Relaxed structures: TiPo

The amount of Hf in TiPo was varied, by putting it in place of one Ti atom in cells of 36, 16 and 8 atoms. In each cell the atoms and the lattice relaxed.

TiPo (P63/mmc), relaxed in HSE06:
{"group": "P6_3/mmc", "cell": {"a": 3.745, "c": 7.502}, "sites": [["Po", "2c", "1/3", "2/3", 0.25], ["Ti", "2a", 0, 0, 0]]}

Hf substituting for Ti in TiPo (P63/mmc), 5.56% Hf, relaxed in PBEsol (doubtful: the cells may differ in a second way, such as a distortion that only some of them made, so their differences needn't come from the stated change):
{"group": "R-3m", "cell": {"a": 11.206, "c": 22.592}, "sites": [["Hf", "3a", 0, 0, 0], ["Po", "18h", 0.104, 0.552, 0.9199], ["Po", "18h", 0.1097, 0.2193, 0.5869], ["Po", "18h", 0.1101, 0.555, 0.5752], ["Ti", "3b", 0, 0, 0.5], ["Ti", "6c", 0, 0, 0.172], ["Ti", "6c", 0, 0, 0.3299], ["Ti", "18f", 0, 0.3117, 0], ["Ti", "18g", 0, 0.3155, 0.5]]}

Hf substituting for Ti in TiPo (P63/mmc), 12.5% Hf, relaxed in PBEsol:
{"group": "P-3m1", "cell": {"a": 7.451, "c": 7.604}, "sites": [["Hf", "1a", 0, 0, 0], ["Po", "2d", "1/3", "2/3", 0.7497], ["Po", "6i", 0.1689, 0.3378, 0.2539], ["Ti", "1b", 0, 0, 0.5], ["Ti", "3e", 0, 0.5, 0], ["Ti", "3f", 0, 0.5, 0.5]]}

Hf substituting for Ti in TiPo (P63/mmc), 12.5% Hf, relaxed in r2SCAN:
{"group": "P-3m1", "cell": {"a": 7.651, "c": 7.532}, "sites": [["Hf", "1a", 0, 0, 0], ["Po", "2d", "1/3", "2/3", 0.7497], ["Po", "6i", 0.1688, 0.3377, 0.2536], ["Ti", "1b", 0, 0, 0.5], ["Ti", "3e", 0, 0.5, 0], ["Ti", "3f", 0, 0.5, 0.5]]}

Hf substituting for Ti in TiPo (P63/mmc), 25% Hf, relaxed in PBEsol:
8
Lattice="3.7174 0 0 -1.8587 3.2194 0 0 0 15.4102" pbc="T T T"
Hf 0 0 0
Po 0 2.146 2.063
Ti 0 0 3.945
Po 1.859 1.073 5.825
Ti 0 0 7.705
Po 0 2.146 9.585
Ti 0 0 11.465
Po 1.859 1.073 13.347

Hf substituting for Ti in TiPo (P63/mmc), 25% Hf, relaxed in r2SCAN:
8
Lattice="3.8054 0 0 -1.9027 3.2956 0 0 0 15.3097" pbc="T T T"
Hf 0 0 0
Po 0 2.197 2.042
Ti 0 0 3.919
Po 1.903 1.099 5.785
Ti 0 0 7.655
Po 0 2.197 9.524
Ti 0 0 11.391
Po 1.903 1.099 13.268

Hf substituting for Ti in TiPo (P63/mmc), 25% Hf, relaxed in HSE06:
8
Lattice="3.7449 0 0 -1.8724 3.2432 0 0 0 15.387" pbc="T T T"
Hf 0 0 0
Po 0 2.162 2.067
Ti 0 0 3.945
Po 1.872 1.081 5.819
Ti 0 0 7.694
Po 0 2.162 9.568
Ti 0 0 11.442
Po 1.872 1.081 13.32
